Relaxed structures: Ba2FeWO6

In Ba2FeWO6, one Fe atom in 4 was replaced by Ni or Ga. All runs used one cell of 40 atoms, in which the atoms and the lattice relaxed.

Ni substituting for Fe in Ba2FeWO6 (Fm-3m), 1 in 4, spin-polarized, relaxed in r2SCAN (VASP):
{"group": "Pm-3m", "cell": {"a": 8.099}, "sites": [["Ba", "8g", 0.2511, 0.2511, 0.2511], ["Fe", "3d", 0, 0, 0.5], ["Ni", "1b", 0.5, 0.5, 0.5], ["O", "6e", 0, 0, 0.241], ["O", "6f", 0.2399, 0.5, 0.5], ["O", "12h", 0, 0.2599, 0.5], ["W", "1a", 0, 0, 0], ["W", "3c", 0, 0.5, 0.5]]}

Ni substituting for Fe in Ba2FeWO6 (Fm-3m), 1 in 4, spin-polarized, relaxed in PBEsol (VASP):
{"group": "Pm-3m", "cell": {"a": 8.046}, "sites": [["Ba", "8g", 0.2511, 0.2511, 0.2511], ["Fe", "3d", 0, 0, 0.5], ["Ni", "1b", 0.5, 0.5, 0.5], ["O", "6e", 0, 0, 0.2415], ["O", "6f", 0.2399, 0.5, 0.5], ["O", "12h", 0, 0.2585, 0.5], ["W", "1a", 0, 0, 0], ["W", "3c", 0, 0.5, 0.5]]}

Ga substituting for Fe in Ba2FeWO6 (Fm-3m), 1 in 4, spin-polarized, relaxed in r2SCAN (VASP):
{"group": "Pm-3m", "cell": {"a": 8.097}, "sites": [["Ba", "8g", 0.2496, 0.2496, 0.2496], ["Fe", "3d", 0, 0, 0.5], ["Ga", "1b", 0.5, 0.5, 0.5], ["O", "6e", 0, 0, 0.2413], ["O", "6f", 0.2479, 0.5, 0.5], ["O", "12h", 0, 0.262, 0.5], ["W", "1a", 0, 0, 0], ["W", "3c", 0, 0.5, 0.5]]}

Ga substituting for Fe in Ba2FeWO6 (Fm-3m), 1 in 4, spin-polarized, relaxed in PBEsol (VASP):
{"group": "Pm-3m", "cell": {"a": 8.038}, "sites": [["Ba", "8g", 0.249, 0.249, 0.249], ["Fe", "3d", 0, 0, 0.5], ["Ga", "1b", 0.5, 0.5, 0.5], ["O", "6e", 0, 0, 0.2421], ["O", "6f", 0.2479, 0.5, 0.5], ["O", "12h", 0, 0.26, 0.5], ["W", "1a", 0, 0, 0], ["W", "3c", 0, 0.5, 0.5]]}
